Relaxed structures: GaBi

In GaBi, every Bi atom was replaced by P, As or Sb. Each began in the structure of GaBi, and the atoms and the lattice relaxed within its symmetry.

GaBi (F-43m), relaxed in PBE (Quantum ESPRESSO):
{"group": "F-43m", "cell": {"a": 6.455}, "sites": [["Bi", "4a", 0, 0, 0], ["Ga", "4c", 0.25, 0.25, 0.25]]}

GaP (F-43m), relaxed in PBE (Quantum ESPRESSO):
{"group": "F-43m", "cell": {"a": 5.508}, "sites": [["Ga", "4c", 0.25, 0.25, 0.25], ["P", "4a", 0, 0, 0]]}

GaP (F-43m), relaxed in PBEsol (GPAW):
{"group": "F-43m", "cell": {"a": 5.485}, "sites": [["Ga", "4c", 0.25, 0.25, 0.25], ["P", "4a", 0, 0, 0]]}

GaAs (F-43m), relaxed in PBE (Quantum ESPRESSO):
{"group": "F-43m", "cell": {"a": 5.748}, "sites": [["As", "4a", 0, 0, 0], ["Ga", "4c", 0.25, 0.25, 0.25]]}

GaSb (F-43m), relaxed in PBE (Quantum ESPRESSO):
{"group": "F-43m", "cell": {"a": 6.216}, "sites": [["Ga", "4c", 0.25, 0.25, 0.25], ["Sb", "4a", 0, 0, 0]]}

GaSb (F-43m), held on the lattice of GaBi, relaxed in PBE (Quantum ESPRESSO):
{"group": "F-43m", "cell": {"a": 6.455}, "sites": [["Ga", "4c", 0.25, 0.25, 0.25], ["Sb", "4a", 0, 0, 0]]}
